Relaxed structures: ScBiO3

Hydrostatic pressure was applied to ScBiO3. The atoms and the lattice relaxed at each pressure.

ScBiO3 (Cc), at 2.5 GPa, relaxed in PBEsol (GPAW):
{"group": "Cc", "cell": {"a": 9.742, "b": 5.706, "c": 9.959, "beta": 108.23}, "sites": [["Bi", "4a", 0.0016, 0.1999, 0.994], ["Bi", "4a", 0.2344, 0.2988, 0.7377], ["O", "4a", 0.0199, 0.0328, 0.1969], ["O", "4a", 0.0283, 0.4578, 0.7394], ["O", "4a", 0.2083, 0.0454, 0.9905], ["O", "4a", 0.2208, 0.4626, 0.5347], ["O", "4a", 0.29, 0.319, 0.286], ["O", "4a", 0.4475, 0.3191, 0.9448], ["Sc", "4a", 0.1188, 0.2494, 0.3656], ["Sc", "4a", 0.3686, 0.2594, 0.1157]]}

ScBiO3 (Cc), at 5 GPa, relaxed in PBEsol (GPAW):
{"group": "Cc", "cell": {"a": 9.671, "b": 5.642, "c": 9.914, "beta": 108.0}, "sites": [["Bi", "4a", 0.0008, 0.2084, 0.9918], ["Bi", "4a", 0.2356, 0.2905, 0.7397], ["O", "4a", 0.0203, 0.036, 0.1952], ["O", "4a", 0.0288, 0.4528, 0.7429], ["O", "4a", 0.208, 0.0497, 0.9872], ["O", "4a", 0.2197, 0.4604, 0.5363], ["O", "4a", 0.2906, 0.3198, 0.2867], ["O", "4a", 0.447, 0.32, 0.9443], ["Sc", "4a", 0.1188, 0.2496, 0.3656], ["Sc", "4a", 0.3686, 0.2622, 0.1156]]}

ScBiO3 (Cc), at 10 GPa, relaxed in PBEsol (GPAW):
{"group": "Cc", "cell": {"a": 9.548, "b": 5.539, "c": 9.837, "beta": 107.63}, "sites": [["Bi", "4a", 0.2378, 0.2781, 0.742], ["Bi", "4a", 0.4996, 0.2783, 0.4891], ["O", "4a", 0.0205, 0.0407, 0.1929], ["O", "4a", 0.03, 0.4458, 0.7476], ["O", "4a", 0.2075, 0.0546, 0.9834], ["O", "4a", 0.2176, 0.4587, 0.5382], ["O", "4a", 0.2916, 0.3202, 0.2876], ["O", "4a", 0.446, 0.3202, 0.9435], ["Sc", "4a", 0.1188, 0.25, 0.3655], ["Sc", "4a", 0.3688, 0.2651, 0.1155]]}
